Relaxed structures: Ga2AlPAs2

In Ga2AlPAs2, one Al atom in 8 (next to 1 As and 3 P) was replaced by Be or Si. All runs used one cell of 48 atoms, in which the atoms and the lattice relaxed.

Ga2AlPAs2 (P3m1), relaxed in r2SCAN+D4+SOC (our DFT code):
{"group": "P3m1", "cell": {"a": 3.946, "c": 19.316}, "sites": [["Al", "1b", "1/3", "2/3", 0.3368], ["Al", "1c", "2/3", "1/3", 0.1665], ["As", "1b", "1/3", "2/3", 0.2099], ["As", "1b", "1/3", "2/3", 0.7099], ["As", "1c", "2/3", "1/3", 0.04], ["As", "1c", "2/3", "1/3", 0.5407], ["Ga", "1a", 0, 0, 0.4973], ["Ga", "1a", 0, 0, 0.9963], ["Ga", "1b", "1/3", "2/3", 0.8364], ["Ga", "1c", "2/3", "1/3", 0.6668], ["P", "1a", 0, 0, 0.375], ["P", "1a", 0, 0, 0.8746]]}

Ga2AlPAs2 (P3m1), relaxed in HSE06 (our DFT code):
{"group": "P3m1", "cell": {"a": 3.967, "c": 19.444}, "sites": [["Al", "1a", 0, 0, 0.1667], ["Al", "1c", "2/3", "1/3", 0.3366], ["As", "1a", 0, 0, 0.0403], ["As", "1a", 0, 0, 0.5404], ["As", "1c", "2/3", "1/3", 0.21], ["As", "1c", "2/3", "1/3", 0.7099], ["Ga", "1a", 0, 0, 0.6667], ["Ga", "1b", "1/3", "2/3", 0.4969], ["Ga", "1b", "1/3", "2/3", 0.9967], ["Ga", "1c", "2/3", "1/3", 0.8365], ["P", "1b", "1/3", "2/3", 0.3746], ["P", "1b", "1/3", "2/3", 0.8749]]}

Ga2AlPAs2 (P3m1), relaxed in LDA (CP2K):
{"group": "P3m1", "cell": {"a": 3.928, "c": 19.223}, "sites": [["Al", "1b", "1/3", "2/3", 0.3368], ["Al", "1c", "2/3", "1/3", 0.1664], ["As", "1b", "1/3", "2/3", 0.2099], ["As", "1b", "1/3", "2/3", 0.7099], ["As", "1c", "2/3", "1/3", 0.04], ["As", "1c", "2/3", "1/3", 0.5406], ["Ga", "1a", 0, 0, 0.4971], ["Ga", "1a", 0, 0, 0.9963], ["Ga", "1b", "1/3", "2/3", 0.8365], ["Ga", "1c", "2/3", "1/3", 0.6669], ["P", "1a", 0, 0, 0.3749], ["P", "1a", 0, 0, 0.8746]]}

Be substituting for Al (next to 1 As and 3 P) in Ga2AlPAs2 (P3m1), 1 in 8, relaxed in r2SCAN (our DFT code):
{"group": "P3m1", "cell": {"a": 7.885, "c": 19.355}, "sites": [["Al", "1c", "2/3", "1/3", 0.1682], ["Al", "3d", 0.1633, 0.3266, 0.1696], ["Al", "3d", 0.5024, 0.0048, 0.3386], ["As", "1a", 0, 0, 0.2186], ["As", "1a", 0, 0, 0.7096], ["As", "1c", "2/3", "1/3", 0.0409], ["As", "1c", "2/3", "1/3", 0.5385], ["As", "3d", 0.0007, 0.5004, 0.2107], ["As", "3d", 0.1661, 0.3322, 0.5398], ["As", "3d", 0.1662, 0.3323, 0.0419], ["As", "3d", 0.5001, 0.0003, 0.7094], ["Be", "1a", 0, 0, 0.3386], ["Ga", "1a", 0, 0, 0.8362], ["Ga", "1b", "1/3", "2/3", 0.4953], ["Ga", "1b", "1/3", "2/3", 0.9978], ["Ga", "1c", "2/3", "1/3", 0.6646], ["Ga", "3d", 0.0001, 0.5001, 0.8362], ["Ga", "3d", 0.1666, 0.3333, 0.6654], ["Ga", "3d", 0.3326, 0.1663, 0.4925], ["Ga", "3d", 0.3329, 0.1664, 0.9966], ["P", "1b", "1/3", "2/3", 0.374], ["P", "1b", "1/3", "2/3", 0.8754], ["P", "3d", 0.3182, 0.1591, 0.3718], ["P", "3d", 0.3332, 0.1666, 0.8748]]}

Be substituting for Al (next to 1 As and 3 P) in Ga2AlPAs2 (P3m1), 1 in 8, relaxed in PBEsol (our DFT code):
{"group": "P3m1", "cell": {"a": 7.871, "c": 19.316}, "sites": [["Al", "1c", "2/3", "1/3", 0.1682], ["Al", "3d", 0.1628, 0.3257, 0.1697], ["Al", "3d", 0.5026, 0.0052, 0.3389], ["As", "1a", 0, 0, 0.2201], ["As", "1a", 0, 0, 0.7097], ["As", "1c", "2/3", "1/3", 0.0408], ["As", "1c", "2/3", "1/3", 0.5382], ["As", "3d", 0.001, 0.5005, 0.2109], ["As", "3d", 0.166, 0.332, 0.042], ["As", "3d", 0.166, 0.3321, 0.5396], ["As", "3d", 0.5002, 0.0003, 0.7095], ["Be", "1a", 0, 0, 0.3391], ["Ga", "1a", 0, 0, 0.8363], ["Ga", "1b", "1/3", "2/3", 0.4951], ["Ga", "1b", "1/3", "2/3", 0.9979], ["Ga", "1c", "2/3", "1/3", 0.6643], ["Ga", "3d", 0.0002, 0.5001, 0.8364], ["Ga", "3d", 0.1666, 0.3333, 0.6653], ["Ga", "3d", 0.3326, 0.1663, 0.4922], ["Ga", "3d", 0.3329, 0.1665, 0.9965], ["P", "1b", "1/3", "2/3", 0.3738], ["P", "1b", "1/3", "2/3", 0.8755], ["P", "3d", 0.3161, 0.1581, 0.3714], ["P", "3d", 0.3332, 0.1666, 0.8746]]}

Be substituting for Al (next to 1 As and 3 P) in Ga2AlPAs2 (P3m1), 1 in 8, relaxed in HSE06 (our DFT code):
{"group": "P3m1", "cell": {"a": 7.892, "c": 19.43}, "sites": [["Al", "1c", "2/3", "1/3", 0.168], ["Al", "3d", 0.1631, 0.3263, 0.1695], ["Al", "3d", 0.5024, 0.0049, 0.3379], ["As", "1a", 0, 0, 0.2191], ["As", "1a", 0, 0, 0.7101], ["As", "1c", "2/3", "1/3", 0.0412], ["As", "1c", "2/3", "1/3", 0.5385], ["As", "3d", 0.0008, 0.5004, 0.2108], ["As", "3d", 0.1661, 0.3322, 0.5398], ["As", "3d", 0.1661, 0.3322, 0.0422], ["As", "3d", 0.5001, 0.0003, 0.7099], ["Be", "1a", 0, 0, 0.3376], ["Ga", "1a", 0, 0, 0.8366], ["Ga", "1b", "1/3", "2/3", 0.4945], ["Ga", "1b", "1/3", "2/3", 0.9984], ["Ga", "1c", "2/3", "1/3", 0.6643], ["Ga", "3d", 0.0002, 0.5001, 0.8367], ["Ga", "3d", 0.1666, 0.3332, 0.6652], ["Ga", "3d", 0.3325, 0.1662, 0.4916], ["Ga", "3d", 0.3329, 0.1664, 0.9971], ["P", "1b", "1/3", "2/3", 0.3737], ["P", "1b", "1/3", "2/3", 0.8759], ["P", "3d", 0.3178, 0.1589, 0.3714], ["P", "3d", 0.3333, 0.1666, 0.8753]]}

Si substituting for Al (next to 1 As and 3 P) in Ga2AlPAs2 (P3m1), 1 in 8, relaxed in r2SCAN (our DFT code) (doubtful: the k-mesh, or the interpolation on it, may be too coarse):
{"group": "P3m1", "cell": {"a": 7.919, "c": 19.327}, "sites": [["Al", "1c", "2/3", "1/3", 0.1664], ["Al", "3d", 0.0037, 0.5018, 0.3364], ["Al", "3d", 0.1672, 0.3345, 0.168], ["As", "1a", 0, 0, 0.2135], ["As", "1a", 0, 0, 0.7097], ["As", "1c", "2/3", "1/3", 0.04], ["As", "1c", "2/3", "1/3", 0.5368], ["As", "3d", 0.1658, 0.3316, 0.0413], ["As", "3d", 0.1667, 0.3335, 0.5402], ["As", "3d", 0.5004, 0.0008, 0.2101], ["As", "3d", 0.5004, 0.0009, 0.7094], ["Ga", "1a", 0, 0, 0.8365], ["Ga", "1b", "1/3", "2/3", 0.497], ["Ga", "1b", "1/3", "2/3", 0.9979], ["Ga", "1c", "2/3", "1/3", 0.6646], ["Ga", "3d", 0.0001, 0.5, 0.8365], ["Ga", "3d", 0.1667, 0.3334, 0.6669], ["Ga", "3d", 0.3302, 0.1651, 0.4964], ["Ga", "3d", 0.3332, 0.1666, 0.9968], ["P", "1b", "1/3", "2/3", 0.3749], ["P", "1b", "1/3", "2/3", 0.8753], ["P", "3d", 0.3257, 0.1628, 0.3732], ["P", "3d", 0.3333, 0.1667, 0.8748], ["Si", "1a", 0, 0, 0.3373]]}

Si substituting for Al (next to 1 As and 3 P) in Ga2AlPAs2 (P3m1), 1 in 8, relaxed in PBEsol (our DFT code) (doubtful: the k-mesh, or the interpolation on it, may be too coarse):
{"group": "P3m1", "cell": {"a": 7.911, "c": 19.289}, "sites": [["Al", "1c", "2/3", "1/3", 0.166], ["Al", "3d", 0.0038, 0.5019, 0.3366], ["Al", "3d", 0.1672, 0.3345, 0.1679], ["As", "1a", 0, 0, 0.2135], ["As", "1a", 0, 0, 0.7099], ["As", "1c", "2/3", "1/3", 0.0396], ["As", "1c", "2/3", "1/3", 0.5365], ["As", "3d", 0.1658, 0.3315, 0.041], ["As", "3d", 0.1668, 0.3336, 0.5404], ["As", "3d", 0.5005, 0.001, 0.2102], ["As", "3d", 0.5005, 0.001, 0.7095], ["Ga", "1a", 0, 0, 0.8368], ["Ga", "1b", "1/3", "2/3", 0.4972], ["Ga", "1b", "1/3", "2/3", 0.9977], ["Ga", "1c", "2/3", "1/3", 0.6645], ["Ga", "3d", 0.0001, 0.5, 0.8367], ["Ga", "3d", 0.1667, 0.3334, 0.6671], ["Ga", "3d", 0.3299, 0.165, 0.4965], ["Ga", "3d", 0.3332, 0.1666, 0.9965], ["P", "1b", "1/3", "2/3", 0.3751], ["P", "1b", "1/3", "2/3", 0.8751], ["P", "3d", 0.3252, 0.1626, 0.3732], ["P", "3d", 0.3333, 0.1666, 0.8745], ["Si", "1a", 0, 0, 0.3373]]}

Si substituting for Al (next to 1 As and 3 P) in Ga2AlPAs2 (P3m1), 1 in 8, relaxed in r2SCAN+D4+SOC (our DFT code) (doubtful: the k-mesh, or the interpolation on it, may be too coarse):
{"group": "P3m1", "cell": {"a": 7.887, "c": 19.253}, "sites": [["Al", "1c", "2/3", "1/3", 0.1664], ["Al", "3d", 0.0036, 0.5018, 0.3364], ["Al", "3d", 0.1673, 0.3346, 0.168], ["As", "1a", 0, 0, 0.2134], ["As", "1a", 0, 0, 0.7098], ["As", "1c", "2/3", "1/3", 0.04], ["As", "1c", "2/3", "1/3", 0.5368], ["As", "3d", 0.1658, 0.3317, 0.0412], ["As", "3d", 0.1668, 0.3335, 0.5403], ["As", "3d", 0.5004, 0.0008, 0.2102], ["As", "3d", 0.5005, 0.0009, 0.7094], ["Ga", "1a", 0, 0, 0.8366], ["Ga", "1b", "1/3", "2/3", 0.4971], ["Ga", "1b", "1/3", "2/3", 0.9977], ["Ga", "1c", "2/3", "1/3", 0.6646], ["Ga", "3d", 0.1667, 0.3334, 0.667], ["Ga", "3d", 0.33, 0.165, 0.4964], ["Ga", "3d", 0.3332, 0.1666, 0.9967], ["Ga", "3d", 0.5, 0.0001, 0.8364], ["P", "1b", "1/3", "2/3", 0.375], ["P", "1b", "1/3", "2/3", 0.8751], ["P", "3d", 0.3258, 0.1629, 0.3732], ["P", "3d", 0.3333, 0.1667, 0.8747], ["Si", "1a", 0, 0, 0.3374]]}

Si substituting for Al (next to 1 As and 3 P) in Ga2AlPAs2 (P3m1), 1 in 8, relaxed in LDA (CP2K) (doubtful: the k-mesh, or the interpolation on it, may be too coarse):
{"group": "P3m1", "cell": {"a": 7.859, "c": 19.153}, "sites": [["Al", "1c", "2/3", "1/3", 0.1661], ["Al", "3d", 0.0041, 0.502, 0.3364], ["Al", "3d", 0.1672, 0.3345, 0.1681], ["As", "1a", 0, 0, 0.213], ["As", "1a", 0, 0, 0.7098], ["As", "1c", "2/3", "1/3", 0.0398], ["As", "1c", "2/3", "1/3", 0.5365], ["As", "3d", 0.1657, 0.3315, 0.0413], ["As", "3d", 0.1668, 0.3336, 0.5403], ["As", "3d", 0.5005, 0.001, 0.2101], ["As", "3d", 0.5005, 0.0011, 0.7095], ["Ga", "1a", 0, 0, 0.8368], ["Ga", "1b", "1/3", "2/3", 0.4971], ["Ga", "1b", "1/3", "2/3", 0.998], ["Ga", "1c", "2/3", "1/3", 0.6645], ["Ga", "3d", 0.0001, 0.5001, 0.8369], ["Ga", "3d", 0.1667, 0.3334, 0.6671], ["Ga", "3d", 0.33, 0.165, 0.4963], ["Ga", "3d", 0.3332, 0.1666, 0.9966], ["P", "1b", "1/3", "2/3", 0.3748], ["P", "1b", "1/3", "2/3", 0.8755], ["P", "3d", 0.3255, 0.1628, 0.373], ["P", "3d", 0.3332, 0.1666, 0.8747], ["Si", "1a", 0, 0, 0.3372]]}
